Relaxed structures: BiAlF6

Hydrostatic pressure was applied to BiAlF6. The atoms and the lattice relaxed at each pressure.

BiAlF6 (R-3), relaxed in vdW-DF3-opt2 (Quantum ESPRESSO) (doubtful: it relaxed to a cell whose proportions differ from the given one's by over 8%):
{"group": "R-3", "cell": {"a": 5.15, "c": 14.288}, "sites": [["Al", "3b", 0, 0, 0.5], ["Bi", "3a", 0, 0, 0], ["F", "18f", 0.0077, 0.2927, 0.4258]]}

BiAlF6 (R-3), relaxed in PBEsol+D3 (SIESTA) (doubtful: it relaxed to a cell whose proportions differ from the given one's by over 8%):
{"group": "R-3", "cell": {"a": 5.034, "c": 14.191}, "sites": [["Al", "3b", 0, 0, 0.5], ["Bi", "3a", 0, 0, 0], ["F", "18f", 0.023, 0.636, 0.0923]]}

BiAlF6 (R-3), at 4 GPa, relaxed in HSE06 (our DFT code):
{"group": "R-3", "cell": {"a": 5.02, "c": 14.109}, "sites": [["Al", "3b", 0, 0, 0.5], ["Bi", "3a", 0, 0, 0], ["F", "18f", 0.0169, 0.7177, 0.4259]]}

BiAlF6 (R-3), at 4 GPa, relaxed in PBEsol (our DFT code):
{"group": "R-3", "cell": {"a": 4.962, "c": 14.065}, "sites": [["Al", "3b", 0, 0, 0.5], ["Bi", "3a", 0, 0, 0], ["F", "18f", 0.0247, 0.3858, 0.0922]]}

BiAlF6 (R-3), at 4 GPa, relaxed in r2SCAN (our DFT code):
{"group": "R-3", "cell": {"a": 4.941, "c": 14.052}, "sites": [["Al", "3b", 0, 0, 0.5], ["Bi", "3a", 0, 0, 0], ["F", "18f", 0.0232, 0.388, 0.0924]]}

BiAlF6 (R-3), at 4 GPa, relaxed in vdW-DF3-opt2 (Quantum ESPRESSO):
{"group": "R-3", "cell": {"a": 4.944, "c": 14.106}, "sites": [["Al", "3b", 0, 0, 0.5], ["Bi", "3a", 0, 0, 0], ["F", "18f", 0.0187, 0.6311, 0.0921]]}

BiAlF6 (R-3), at 4 GPa, relaxed in PBEsol+D3 (SIESTA):
{"group": "R-3", "cell": {"a": 4.907, "c": 13.89}, "sites": [["Al", "3b", 0, 0, 0.5], ["Bi", "3a", 0, 0, 0], ["F", "18f", 0.0097, 0.6172, 0.0916]]}

BiAlF6 (R-3), at 8 GPa, relaxed in HSE06 (our DFT code):
{"group": "R-3", "cell": {"a": 4.884, "c": 13.93}, "sites": [["Al", "3b", 0, 0, 0.5], ["Bi", "3a", 0, 0, 0], ["F", "18f", 0.0196, 0.6306, 0.0921]]}

BiAlF6 (R-3), at 8 GPa, relaxed in PBEsol (our DFT code):
{"group": "R-3", "cell": {"a": 4.85, "c": 13.851}, "sites": [["Al", "3b", 0, 0, 0.5], ["Bi", "3a", 0, 0, 0], ["F", "18f", 0.0128, 0.6226, 0.0917]]}

BiAlF6 (R-3), at 8 GPa, relaxed in r2SCAN (our DFT code):
{"group": "R-3", "cell": {"a": 4.845, "c": 13.829}, "sites": [["Al", "3b", 0, 0, 0.5], ["Bi", "3a", 0, 0, 0], ["F", "18f", 0.0131, 0.6209, 0.0918]]}

BiAlF6 (R-3), at 8 GPa, relaxed in vdW-DF3-opt2 (Quantum ESPRESSO):
{"group": "R-3", "cell": {"a": 4.855, "c": 13.87}, "sites": [["Al", "3b", 0, 0, 0.5], ["Bi", "3a", 0, 0, 0], ["F", "18f", 0.0097, 0.3915, 0.0916]]}

BiAlF6 (R-3), at 8 GPa, relaxed in PBEsol+D3 (SIESTA):
{"group": "R-3", "cell": {"a": 4.835, "c": 13.623}, "sites": [["Al", "3b", 0, 0, 0.5], ["Bi", "3a", 0, 0, 0], ["F", "18f", 0.0027, 0.6067, 0.0912]]}

BiAlF6 (R-3), at 12 GPa, relaxed in HSE06 (our DFT code):
{"group": "R-3", "cell": {"a": 4.807, "c": 13.726}, "sites": [["Al", "3b", 0, 0, 0.5], ["Bi", "3a", 0, 0, 0], ["F", "18f", 0.0118, 0.6192, 0.0917]]}

BiAlF6 (R-3), at 12 GPa, relaxed in PBEsol (our DFT code):
{"group": "R-3", "cell": {"a": 4.785, "c": 13.626}, "sites": [["Al", "3b", 0, 0, 0.5], ["Bi", "3a", 0, 0, 0], ["F", "18f", 0.0061, 0.6124, 0.0913]]}

BiAlF6 (R-3), at 12 GPa, relaxed in r2SCAN (our DFT code):
{"group": "R-3", "cell": {"a": 4.785, "c": 13.607}, "sites": [["Al", "3b", 0, 0, 0.5], ["Bi", "3a", 0, 0, 0], ["F", "18f", 0.0071, 0.6115, 0.0914]]}

BiAlF6 (R-3), at 12 GPa, relaxed in vdW-DF3-opt2 (Quantum ESPRESSO):
{"group": "R-3", "cell": {"a": 4.797, "c": 13.639}, "sites": [["Al", "3b", 0, 0, 0.5], ["Bi", "3a", 0, 0, 0], ["F", "18f", 0.004, 0.6093, 0.0911]]}

BiAlF6 (R-3), at 12 GPa, relaxed in PBEsol+D3 (SIESTA):
{"group": "R-3", "cell": {"a": 4.786, "c": 13.39}, "sites": [["Al", "3b", 0, 0, 0.5], ["Bi", "3a", 0, 0, 0], ["F", "18f", 0.0018, 0.4008, 0.9092]]}

BiAlF6 (R-3), at 16 GPa, relaxed in HSE06 (our DFT code):
{"group": "R-3", "cell": {"a": 4.755, "c": 13.522}, "sites": [["Al", "3b", 0, 0, 0.5], ["Bi", "3a", 0, 0, 0], ["F", "18f", 0.0065, 0.6109, 0.0913]]}

BiAlF6 (R-3), at 16 GPa, relaxed in PBEsol (our DFT code):
{"group": "R-3", "cell": {"a": 4.739, "c": 13.41}, "sites": [["Al", "3b", 0, 0, 0.5], ["Bi", "3a", 0, 0, 0], ["F", "18f", 0.0015, 0.6049, 0.0908]]}

BiAlF6 (R-3), at 16 GPa, relaxed in r2SCAN (our DFT code):
{"group": "R-3", "cell": {"a": 4.743, "c": 13.399}, "sites": [["Al", "3b", 0, 0, 0.5], ["Bi", "3a", 0, 0, 0], ["F", "18f", 0.0028, 0.6045, 0.091]]}

BiAlF6 (R-3), at 16 GPa, relaxed in vdW-DF3-opt2 (Quantum ESPRESSO):
{"group": "R-3", "cell": {"a": 4.755, "c": 13.422}, "sites": [["Al", "3b", 0, 0, 0.5], ["Bi", "3a", 0, 0, 0], ["F", "18f", 0.0001, 0.6027, 0.9093]]}

BiAlF6 (R-3), at 16 GPa, relaxed in PBEsol+D3 (SIESTA):
{"group": "R-3", "cell": {"a": 4.75, "c": 13.167}, "sites": [["Al", "3b", 0, 0, 0.5], ["Bi", "3a", 0, 0, 0], ["F", "18f", 0.0051, 0.5986, 0.9096]]}
